Computed properties of Sn3GeF8 (C2)

This crystal was built from SnF2 (P212121) by replacing 25% of the Sn by Ge in an ordered pattern.

The DFT code relaxed the cell in PBE, with the DFT code's soft PAW datasets, plane waves to 420 eV, Gaussian smearing of 0.02 eV. A copy was also relaxed with the machine-learned potential SevenNet-0 and r2SCAN+rVV10.

Computing times, on virtual CPUs of a shared Intel Xeon (Granite Rapids) server
Method | k-points | One run
PBE | 5×5×3 | 1.9 min on 1 CPU
r2SCAN+rVV10 | 5×5×3 | 64 s on 1 CPU
SevenNet-0 | n/a | under 1 s on 1 CPU
One run is the wall time to compute the 12-atom cell from scratch, at fixed geometry with those k-points, plus any analysis of its bands, orbitals and charges, which differs between methods.

Property | PBE | SevenNet-0 | r2SCAN+rVV10
Band gap (eV) | 3.44 | n/a | 3.64
Formation energy (eV/atom) | −2.225 | −2.221 | −2.377
Volume per atom (Å³) | 19.66 | 19.01 | 16.65
Mean static permittivity | 17.4 | n/a | n/a
Bulk modulus (GPa) | 8 | 7 | n/a
Harmonic-mean electron mass (m_e) | 0.807 | n/a | 0.778
Harmonic-mean hole mass (m_e) | 1.45 | n/a | 1.84
Mean electronic permittivity | 3.10 | n/a | n/a

In PBE the gap is indirect; the valence edge is mainly Sn s and F p; the conduction edge is mainly Sn p.

At 0 K, PBE finds no imaginary vibration at the zone centre.

{"space_group": "C2 (No. 5)", "abc_angstrom": [7.343, 7.533, 8.532], "angles": [90, 90.68, 90], "sites": [["F", "4c", 0.0506, 0.1977, 0.8437], ["F", "4c", 0.2055, 0.433, 0.5915], ["F", "4c", 0.2953, 0.0591, 0.0729], ["F", "4c", 0.4286, 0.2906, 0.3352], ["Ge", "2a", 0, 0.0272, 0], ["Sn", "4c", 0.4965, 0.0104, 0.2457], ["Sn", "2b", 0, 0.9914, 0.5]]}

Sn has 4 F at 2.11 to 2.50 Å; Ge has 4 F at 1.89 to 2.26 Å.